Monoclinic Ga3Al5PAs7 from first principles

The starting structure is that of AlAs (F-43m), with 1/8 of the As replaced by P and 3/8 of the Al replaced by Ga in one ordered arrangement.

How was it computed?
Structure relaxed by r2SCAN in our DFT code. Relaxed separately: PBEsol (our DFT code) and the machine-learned potential PET-OMAD-S.

Computing times, on virtual CPUs of a shared AMD EPYC server
Method | k-points | One run
r2SCAN (our DFT code) | 3×7×3 | 2.7 min on 1 CPU
r2SCAN (VASP) | 3×7×3 | not given
PBEsol (our DFT code) | 3×7×3 | 89 s on 1 CPU
MVS (VASP) | 3×7×3 | not given
MS2 (GPAW) | 3×7×3 | not given
HSE06 (VASP) | 2×4×2 | not given
PET-OMAD-S | n/a | under 1 s on 1 CPU
One run is the wall time to compute the 16-atom cell from scratch, at fixed geometry with those k-points, plus any analysis of its bands, orbitals and charges, which differs between methods. Semilocal runs correct the energies, forces and stresses of HSE06 (VASP) for a coarse k-mesh, and a single run's time leaves them out.

The formation energy's elemental references include orthorhombic P. The hardness isn't simulated, but is estimated as 0.151 times the shear modulus, by Teter's empirical rule. In tests on known covalent crystals, that was typically within 20% of the measured hardness, and at times 50% off. It leaves out the hardening of real samples by alloying, dopants and other defects.

Where are the atoms?
The crystal is monoclinic (Pm). Its primitive cell in extended XYZ format, in Å:
16
Lattice="9.7805 0 -0.0031 0 3.9962 0 -3.2631 0 9.2226" pbc="T T T"
Al 3.273 1.998 1.129
Al 0.038 1.998 3.513
Al 3.201 0 4.602
Al 0.013 0 6.851
Al 3.259 1.998 8.07
P 0.811 0 4.602
Ga 0.007 0 0.016
Ga 6.533 0 2.323
Ga 6.492 1.998 5.766
As 0.825 1.998 1.184
As 4.074 0 2.302
As 7.361 1.998 3.477
As 4.039 1.998 5.75
As 7.332 0 6.914
As 0.808 1.998 8.031
As 7.337 0 0.004

What does the calculation predict?
Formation energy (eV/atom): r2SCAN gives −0.578, PBEsol gives −0.405, PET-OMAD-S gives −0.399
Bulk modulus (GPa): PBEsol gives 73, PET-OMAD-S gives 68
Vickers hardness estimate (GPa): PBEsol gives 6.3, PET-OMAD-S gives 5.6
Shear modulus (GPa): PBEsol gives 42, PET-OMAD-S gives 37

What is known of its stability?
At 0 K, PBEsol finds no imaginary vibration at the zone centre.